Relaxed structures: Cu3In2GaSe6

In Cu3In2GaSe6, one Cu atom in 6 (site 2 of 4) was replaced by Mn or Cd. All runs used one cell of 24 atoms, in which the atoms and the lattice relaxed.

Cu3In2GaSe6 (C2), relaxed in r2SCAN (VASP):
{"group": "C2", "cell": {"a": 8.11, "b": 11.492, "c": 12.83, "beta": 108.42}, "sites": [["Cu", "2a", 0, 0.9992, 0], ["Cu", "2b", 0, 0.2496, 0.5], ["Cu", "4c", 0.1668, 0.5004, 0.3289], ["Cu", "4c", 0.1708, 0.7503, 0.841], ["Ga", "4c", 0.1654, 0.2495, 0.8316], ["In", "2a", 0, 0.4996, 0], ["In", "2b", 0, 0.75, 0.5], ["In", "4c", 0.1658, 0, 0.3294], ["Se", "4c", 0.0741, 0.6271, 0.6801], ["Se", "4c", 0.077, 0.8674, 0.1551], ["Se", "4c", 0.0894, 0.3677, 0.1752], ["Se", "4c", 0.0964, 0.1307, 0.6651], ["Se", "4c", 0.2309, 0.3784, 0.4898], ["Se", "4c", 0.2329, 0.129, 0.9966]]}

Cu3In2GaSe6 (C2), relaxed in PBEsol (GPAW):
{"group": "C2", "cell": {"a": 8.066, "b": 11.451, "c": 12.761, "beta": 108.42}, "sites": [["Cu", "2a", 0, 0.0011, 0], ["Cu", "2b", 0, 0.2507, 0.5], ["Cu", "4c", 0.1629, 0.4994, 0.3291], ["Cu", "4c", 0.1694, 0.7496, 0.8406], ["Ga", "4c", 0.1657, 0.2505, 0.8317], ["In", "2a", 0, 0.5003, 0], ["In", "2b", 0, 0.7499, 0.5], ["In", "4c", 0.1644, 0.0001, 0.33], ["Se", "4c", 0.0659, 0.3699, 0.6633], ["Se", "4c", 0.081, 0.132, 0.1544], ["Se", "4c", 0.0839, 0.6317, 0.1762], ["Se", "4c", 0.1072, 0.8729, 0.6809], ["Se", "4c", 0.2337, 0.8715, 0.0013], ["Se", "4c", 0.2399, 0.122, 0.5114]]}

Mn substituting for Cu (site 2 of 4) in Cu3In2GaSe6 (C2), 1 in 6, spin-polarized, relaxed in r2SCAN (VASP):
24
Lattice="4.0822 -5.808 -0.005 4.0822 5.808 -0.005 -4.0612 0 12.3114" pbc="T T T"
In 4.082 0.005 -0.005
Se 6.26 1.49 0.019
Cu 4.082 5.802 -0.005
Cu 2.042 2.912 1.929
Se 4.072 4.255 1.863
Ga 2.048 -2.89 2.003
Se 4.105 -1.543 2.133
Se 2.186 1.498 3.89
Se 1.926 -4.333 4.029
In 0.058 -0.012 3.988
Cu 4.056 -0.002 3.99
Se 4.027 -1.348 6.014
Mn 2.052 -2.91 6.151
In 2.052 2.848 6.151
Se 0.076 -1.348 6.288
Se 2.178 -4.333 8.272
Cu 0.047 -0.002 8.312
In 4.045 -0.012 8.313
Se 1.917 1.498 8.411
Se -0.002 -1.543 10.169
Ga 2.055 -2.89 10.298
Cu 2.061 2.912 10.373
Se 0.031 4.255 10.438
Se -2.157 1.49 12.283

Mn substituting for Cu (site 2 of 4) in Cu3In2GaSe6 (C2), 1 in 6, spin-polarized, relaxed in PBEsol (GPAW):
24
Lattice="4.0482 -5.7696 -0.0086 4.0482 5.7696 -0.0086 -4.0385 0 12.1907" pbc="T T T"
In 4.048 0.005 -0.009
Se 6.219 1.474 -0.011
Cu 4.048 5.755 -0.009
Se 4.012 4.236 1.845
Cu 2.017 2.89 1.925
Ga 2.022 -2.874 1.995
Se 4.086 -1.525 2.124
Se 2.164 1.486 3.866
Se 1.879 -4.29 4.034
In 0.029 -0.008 3.982
Cu 4.022 0.002 3.959
Se 3.939 -1.37 5.927
Mn 2.029 -2.912 6.087
In 2.029 2.87 6.087
Se 0.119 -1.37 6.246
Se 2.179 -4.29 8.14
Cu 0.036 0.002 8.215
In 4.029 -0.008 8.192
Se 1.894 1.486 8.307
Se -0.028 -1.525 10.05
Ga 2.036 -2.874 10.178
Cu 2.041 2.89 10.248
Se 0.046 4.236 10.329
Se -2.161 1.474 12.185

Cd substituting for Cu (site 2 of 4) in Cu3In2GaSe6 (C2), 1 in 6, relaxed in r2SCAN (VASP):
24
Lattice="4.1027 -5.8281 -0.003 4.1027 5.8281 -0.003 -4.0756 0 12.3724" pbc="T T T"
In 4.103 0.007 -0.003
Se 1.918 1.489 0.01
Cu 4.103 5.825 -0.003
Se 4.098 4.27 1.866
Ga 2.059 -2.9 1.962
Cu 2.061 2.925 1.963
Se 4.122 -1.564 2.124
Se 1.93 -4.394 3.937
Se 2.21 1.506 3.921
In 0.071 -0.002 3.982
Cu 4.068 -0.017 3.969
Se 4.137 -1.279 6.049
Cd 2.065 -2.937 6.183
In 2.065 2.856 6.183
Se -0.007 -1.279 6.318
Se 2.199 -4.394 8.429
Cu 0.062 -0.017 8.397
In 4.059 -0.002 8.384
Se 1.919 1.506 8.445
Se 0.008 -1.564 10.242
Ga 2.071 -2.9 10.404
Cu 2.069 2.925 10.404
Se 0.032 4.27 10.5
Se 2.212 1.489 12.357

Cd substituting for Cu (site 2 of 4) in Cu3In2GaSe6 (C2), 1 in 6, relaxed in PBEsol (GPAW):
24
Lattice="4.0709 -5.7938 -0.0035 4.0709 5.7938 -0.0035 -4.0454 0 12.3167" pbc="T T T"
In 4.071 0.005 -0.003
Se 1.89 1.477 0.031
Cu 4.071 5.783 -0.003
Se 4.036 4.254 1.852
Ga 2.043 -2.88 1.955
Cu 2.035 2.906 1.951
Se 4.112 -1.539 2.131
Se 1.909 -4.374 3.943
Se 2.189 1.502 3.895
In 0.066 -0.017 3.978
Cu 4.032 -0.007 3.957
Se 4.093 -1.277 6
Cd 2.048 -2.928 6.155
In 2.048 2.833 6.155
Se 0.003 -1.277 6.309
In 4.031 -0.017 8.331
Se 2.187 -4.374 8.366
Cu 0.064 -0.007 8.352
Se 1.907 1.502 8.415
Se -0.016 -1.539 10.179
Ga 2.053 -2.88 10.355
Cu 2.062 2.906 10.359
Se 0.06 4.254 10.458
Se 2.206 1.477 12.279
